AlB4As5 (Fmm2)

This crystal was derived from AlB4N5 (Fmm2; itself made from BN by substitution) by replacing N by As.

PBE+D3(BJ): plane-wave DFT (VASP), gave the structure

Computing times, on virtual CPUs of a shared server
Method | k-points | One run
PBE+D3(BJ) (VASP) | 11×11×11 | 3.9 min on 12 CPUs
r2SCAN (VASP) | 11×11×11 | 13 min on 8 CPUs
One run is the wall time to compute the 10-atom cell from scratch, at fixed geometry with those k-points, plus any analysis of its bands, orbitals and charges, which differs between methods.

The cell's proportions changed by 55% as it relaxed. A machine-learned potential finds that this structure, once disturbed, distorts and gains at least 495 meV per atom. The density of states is a broadened average over interpolated bands, and can be 20% or more from the value at the Fermi level itself.

data_AlB4As5
_symmetry_space_group_name_H-M 'Fmm2'
_symmetry_Int_Tables_number 42
_cell_length_a 3.587
_cell_length_b 28.507
_cell_length_c 6.282
_cell_angle_alpha 90
_cell_angle_beta 90
_cell_angle_gamma 90
loop_
_atom_site_label
_atom_site_fract_x
_atom_site_fract_y
_atom_site_fract_z
B1 0 0.2142 0.2585
B2 0 0.3807 0.4385
As1 0 0.3057 0.4296
As2 0 0.4023 0.1056
As3 0 0 0.2688
Al1 0 0 0.6002

Formation energy (eV/atom): PBE+D3(BJ) gives 0.579
Volume per atom (Å³): PBE+D3(BJ) gives 16.06
Density of states at E_F (states/eV per atom): PBE+D3(BJ) gives 0.24

It has no band gap in PBE+D3(BJ), and the states at the Fermi level are mainly As p and B p.

In PBE+D3(BJ) it is unstable against its elements.